Relaxed structures: MgZn4S4Se

In MgZn4S4Se, every Zn atom was replaced by Cd or Hg. Each began in the structure of MgZn4S4Se, and the atoms and the lattice relaxed within its symmetry.

MgZn4S4Se (Imm2), relaxed in PBEsol (VASP):
{"group": "Imm2", "cell": {"a": 3.866, "b": 3.867, "c": 27.402}, "sites": [["Mg", "2b", 0, 0.5, 0.9022], ["S", "2a", 0, 0, 0.0513], ["S", "2a", 0, 0, 0.4558], ["S", "2a", 0, 0, 0.6467], ["S", "2a", 0, 0, 0.8486], ["Se", "2a", 0, 0, 0.2476], ["Zn", "2b", 0, 0.5, 0.0989], ["Zn", "2b", 0, 0.5, 0.3008], ["Zn", "2b", 0, 0.5, 0.5036], ["Zn", "2b", 0, 0.5, 0.6944]]}

MgZn4S4Se (Imm2), relaxed in vdW-DF3-opt2 (Quantum ESPRESSO):
{"group": "Imm2", "cell": {"a": 3.885, "b": 3.885, "c": 27.487}, "sites": [["Mg", "2b", 0, 0.5, 0.9021], ["S", "2a", 0, 0, 0.0513], ["S", "2a", 0, 0, 0.4554], ["S", "2a", 0, 0, 0.6469], ["S", "2a", 0, 0, 0.8487], ["Se", "2a", 0, 0, 0.2477], ["Zn", "2b", 0, 0.5, 0.099], ["Zn", "2b", 0, 0.5, 0.3006], ["Zn", "2b", 0, 0.5, 0.5034], ["Zn", "2b", 0, 0.5, 0.6948]]}

MgZn4S4Se (Imm2), relaxed in AM05 (SIESTA):
{"group": "Imm2", "cell": {"a": 3.903, "b": 3.904, "c": 27.657}, "sites": [["Mg", "2a", 0, 0, 0.9023], ["S", "2b", 0, 0.5, 0.0514], ["S", "2b", 0, 0.5, 0.4558], ["S", "2b", 0, 0.5, 0.6466], ["S", "2b", 0, 0.5, 0.8488], ["Se", "2b", 0, 0.5, 0.2475], ["Zn", "2a", 0, 0, 0.0989], ["Zn", "2a", 0, 0, 0.3009], ["Zn", "2a", 0, 0, 0.5036], ["Zn", "2a", 0, 0, 0.6942]]}

MgCd4S4Se (Imm2), relaxed in r2SCAN (VASP):
{"group": "Imm2", "cell": {"a": 4.171, "b": 4.171, "c": 29.307}, "sites": [["Cd", "2a", 0, 0, 0.3029], ["Cd", "2a", 0, 0, 0.5032], ["Cd", "2a", 0, 0, 0.6928], ["Cd", "2a", 0, 0, 0.9032], ["Mg", "2a", 0, 0, 0.0979], ["S", "2b", 0, 0.5, 0.0534], ["S", "2b", 0, 0.5, 0.4532], ["S", "2b", 0, 0.5, 0.6424], ["S", "2b", 0, 0.5, 0.8531], ["Se", "2b", 0, 0.5, 0.2479]]}

MgHg4S4Se (Imm2), relaxed in vdW-DF3-opt2 (Quantum ESPRESSO):
{"group": "Imm2", "cell": {"a": 4.204, "b": 4.206, "c": 29.394}, "sites": [["Hg", "2a", 0, 0, 0.0965], ["Hg", "2a", 0, 0, 0.3079], ["Hg", "2a", 0, 0, 0.4961], ["Hg", "2a", 0, 0, 0.6973], ["Mg", "2a", 0, 0, 0.9021], ["S", "2b", 0, 0.5, 0.0464], ["S", "2b", 0, 0.5, 0.4456], ["S", "2b", 0, 0.5, 0.6469], ["S", "2b", 0, 0.5, 0.8586], ["Se", "2b", 0, 0.5, 0.2526]]}

MgHg4S4Se (Imm2), relaxed in AM05 (SIESTA):
{"group": "Imm2", "cell": {"a": 4.206, "b": 4.208, "c": 29.31}, "sites": [["Hg", "2a", 0, 0, 0.0966], ["Hg", "2a", 0, 0, 0.3079], ["Hg", "2a", 0, 0, 0.4965], ["Hg", "2a", 0, 0, 0.6966], ["Mg", "2a", 0, 0, 0.9023], ["S", "2b", 0, 0.5, 0.0467], ["S", "2b", 0, 0.5, 0.4469], ["S", "2b", 0, 0.5, 0.6466], ["S", "2b", 0, 0.5, 0.8577], ["Se", "2b", 0, 0.5, 0.2522]]}
